Relaxed structures: LaPd2Ge

In LaPd2Ge, one Pd atom in 16 was replaced by Cu or Cd. All runs used one cell of 32 atoms, in which the atoms and the lattice relaxed.

LaPd2Ge (Pnma), relaxed in r2SCAN:
{"group": "Pnma", "cell": {"a": 7.789, "b": 6.97, "c": 5.858}, "sites": [["Ge", "4c", 0.1255, 0.75, 0.3436], ["La", "4c", 0.0338, 0.25, 0.1555], ["Pd", "8d", 0.1741, 0.0517, 0.5884]]}

LaPd2Ge (Pnma), relaxed in PBEsol:
{"group": "Pnma", "cell": {"a": 7.685, "b": 6.933, "c": 5.779}, "sites": [["Ge", "4c", 0.123, 0.75, 0.345], ["La", "4c", 0.0331, 0.25, 0.1526], ["Pd", "8d", 0.1749, 0.0518, 0.5883]]}

Cu substituting for Pd in LaPd2Ge (Pnma), 1 in 16, relaxed in r2SCAN:
32
Lattice="0.0027 6.9383 5.8671 -0.0273 -6.9486 5.8793 7.7645 0.0114 5.8571" pbc="T T T"
Pd 1.386 -0.364 2.547
Ge 0.991 1.828 3.852
La 0.235 -1.853 4.948
La 0.278 5.122 4.942
Pd 2.542 0.348 5.268
Pd 2.528 -3.84 5.451
Pd 2.539 3.094 5.465
Pd 5.226 -0.421 6.263
Cu 5.154 -3.058 6.601
Ge 2.894 -1.668 6.795
Ge 2.914 5.286 6.789
Ge 6.775 -1.636 7.847
La 3.592 -5.317 7.897
La 3.636 1.658 7.922
Pd 1.298 -3.12 8.166
Pd 1.29 3.829 8.152
Pd 1.356 -0.361 8.398
Pd 6.305 -3.829 9.108
Pd 6.442 3.123 9.203
Pd 6.401 0.359 9.415
La 4.112 -1.822 9.724
Ge 0.951 1.831 9.726
La 4.138 5.118 9.706
Ge 4.847 -5.128 10.833
Ge 4.895 1.941 10.864
Pd 2.512 0.347 11.123
Pd 5.239 -0.335 12.113
Pd 5.182 -3.101 12.363
La 7.484 -5.313 12.646
La 7.518 1.633 12.63
Ge 6.761 -1.639 13.737
Pd 6.413 0.368 15.294

Cu substituting for Pd in LaPd2Ge (Pnma), 1 in 16, relaxed in PBEsol:
32
Lattice="-0.002 6.9004 5.8037 -0.0202 -6.9054 5.8097 7.6547 0.0075 5.7921" pbc="T T T"
Pd 1.36 -0.366 2.521
Ge 0.958 1.818 3.804
La 0.224 -1.844 4.912
La 0.261 5.086 4.905
Pd 2.511 0.352 5.198
Pd 2.487 -3.811 5.399
Pd 2.492 3.081 5.409
Pd 5.156 -0.423 6.192
Cu 5.091 -3.051 6.521
Ge 2.864 -1.646 6.711
Ge 2.882 5.272 6.703
La 3.552 -5.291 7.823
Ge 6.696 -1.623 7.773
La 3.592 1.642 7.845
Pd 1.289 -3.1 8.073
Pd 1.278 3.811 8.056
Pd 1.334 -0.36 8.305
Pd 6.231 -3.809 9.014
Pd 6.335 3.103 9.088
Pd 6.321 0.364 9.322
La 4.049 -1.819 9.596
Ge 0.926 1.829 9.608
La 4.067 5.079 9.585
Ge 4.768 -5.096 10.714
Ge 4.807 1.92 10.747
Pd 2.497 0.361 10.976
Pd 5.16 -0.339 11.979
Pd 5.121 -3.084 12.223
La 7.393 -5.289 12.485
La 7.417 1.62 12.475
Ge 6.68 -1.618 13.591
Pd 6.325 0.368 15.133

Cd substituting for Pd in LaPd2Ge (Pnma), 1 in 16, relaxed in r2SCAN:
32
Lattice="0.0487 6.9866 5.8503 -0.0179 -7.0024 5.8693 7.8779 0.0287 5.88" pbc="T T T"
Pd 1.417 -0.361 2.57
Ge 1.019 1.876 3.859
La 0.351 5.196 4.929
La 0.284 -1.92 4.96
Pd 2.628 0.386 5.218
Pd 2.611 3.141 5.429
Pd 2.555 -3.863 5.466
Pd 5.338 -0.369 6.281
Ge 2.9 -1.592 6.785
Ge 2.976 5.329 6.771
La 3.596 -5.433 7.921
Ge 6.996 -1.507 7.908
La 3.659 1.694 7.867
Pd 1.323 3.852 8.104
Pd 1.37 -3.135 8.171
Pd 1.378 -0.363 8.411
Pd 6.426 -3.829 9.108
Pd 6.523 3.176 9.328
Pd 6.635 0.406 9.486
La 4.202 5.182 9.647
La 4.242 -1.78 9.724
Ge 0.983 1.861 9.716
Ge 4.948 -5.139 10.805
Ge 4.917 1.736 10.767
Pd 2.564 0.362 11.102
Pd 5.373 -0.377 12.182
Pd 5.294 -3.126 12.329
Cd 5.362 3.866 12.417
La 7.691 1.547 12.632
La 7.574 -5.278 12.682
Ge 6.89 -1.711 13.775
Pd 6.514 0.378 15.244

Cd substituting for Pd in LaPd2Ge (Pnma), 1 in 16, relaxed in PBEsol:
32
Lattice="0.0462 6.9509 5.7974 -0.0159 -6.9531 5.8 7.757 0.0333 5.8187" pbc="T T T"
Pd 1.4 -0.357 2.547
Ge 0.986 1.873 3.812
La 0.262 -1.903 4.921
La 0.336 5.161 4.902
Pd 2.592 0.397 5.152
Pd 2.514 -3.831 5.411
Pd 2.563 3.131 5.38
Pd 5.245 -0.368 6.216
Ge 2.86 -1.568 6.7
Ge 2.945 5.313 6.698
La 3.556 -5.393 7.849
Ge 6.893 -1.491 7.832
La 3.615 1.689 7.803
Pd 1.306 3.841 8.016
Pd 1.354 -3.104 8.079
Pd 1.36 -0.354 8.334
Pd 6.343 -3.797 9.021
Pd 6.416 3.161 9.209
Pd 6.521 0.415 9.387
La 4.13 5.149 9.544
La 4.165 -1.769 9.598
Ge 0.959 1.867 9.609
Ge 4.86 -5.09 10.694
Ge 4.825 1.741 10.665
Pd 2.53 0.378 10.981
Pd 5.276 -0.366 12.047
Pd 5.219 -3.095 12.21
Cd 5.289 3.843 12.283
La 7.468 -5.246 12.527
La 7.583 1.545 12.487
Ge 6.799 -1.666 13.637
Pd 6.424 0.394 15.106
